Cubic MgZnSi from first principles

This crystal was derived from MgZnGa (F-43m) by replacing Ga by Si.

How was it computed?
We optimised the atoms and lattice with plane-wave r2SCAN in our DFT code, keeping the symmetry. For comparison we relaxed it with the hybrid HSE06 (our DFT code).

Computing times, on virtual CPUs of a shared Intel Xeon server
Method | k-points | One run
r2SCAN (our DFT code) | 12×12×12 | 25 s on 1 CPU
r2SCAN+rVV10 (VASP) | 12×12×12 | not given
HSE06 (our DFT code) | 10×10×10 | 38 s on 4 CPUs
RPA@r2SCAN (VASP) | n/a | not given
One run is the wall time to compute the 3-atom cell from scratch, at fixed geometry with those k-points, plus any analysis of its bands, orbitals and charges, which differs between methods. The RPA's time for a cell covers about twenty starts of its program, on the primitive cell and several k-meshes, which count as one run.

The plasma energy is the unscreened one, from the bands' slopes on the Fermi surface, which was sampled on a fine grid of its own, and not on the k-mesh. It is not the plasmon's energy, which is shifted by transitions between bands. Among metals that have been measured, Drude fits to optical data mostly come within 10% of such values for simple and noble metals. They are up to about 40% lower for transition metals and their compounds, and lower still for strongly correlated ones. The resistivity is only the part that phonons cause in a perfect, ordered crystal, by the Boltzmann equation with harmonic phonons and no thermal expansion. In tests, half of 74 compounds measured 1.1 to 2 times r2SCAN's value, or 1.2 to 2.1 times PBEsol's, in part from their defects. A quarter measured more, carbides often several times as much, and a few about a third less than was computed. HSE06 tends to make a metal's bands too wide and its moments too large, so a GGA is often nearer to measurement.

What does the calculation predict?
Method | Formation energy (eV/atom) | Volume per atom (Å³) | Resistivity from phonons at 300 K (mean over directions), in μΩ cm | Drude plasma energy (mean over directions), in eV
r2SCAN | 0.003 | 17.61 | 20.8 | 3.24
HSE06 | 0.052 | 17.95 | n/a | n/a

It has no band gap in r2SCAN, and the states at the Fermi level are mainly Si p and Mg s. It has none in HSE06 either. GAM in the program VASP disagrees on the formation energy, giving 0.455 eV/atom.

What is known of its stability?
At 0 K, r2SCAN finds no imaginary vibration in a supercell of 192 atoms. The RPA's numerical error is about 5 meV per atom in a crystal with a clear gap and 15 in one without, or at times three times that, so it doesn't resolve smaller differences. In RPA@r2SCAN (VASP), at the r2SCAN geometry, this crystal's formation energy from the elements is 0.048 eV/atom.

Where are the atoms?
The crystal is cubic (F-43m). Its primitive cell in JSON:
{"lattice_angstrom": [[0.0, 2.9783, 2.9783], [2.9783, 0.0, 2.9783], [2.9783, 2.9783, 0.0]], "species": ["Mg", "Zn", "Si"], "fractional": [[0.0, 0.0, 0.0], [0.75, 0.75, 0.75], [0.5, 0.5, 0.5]]}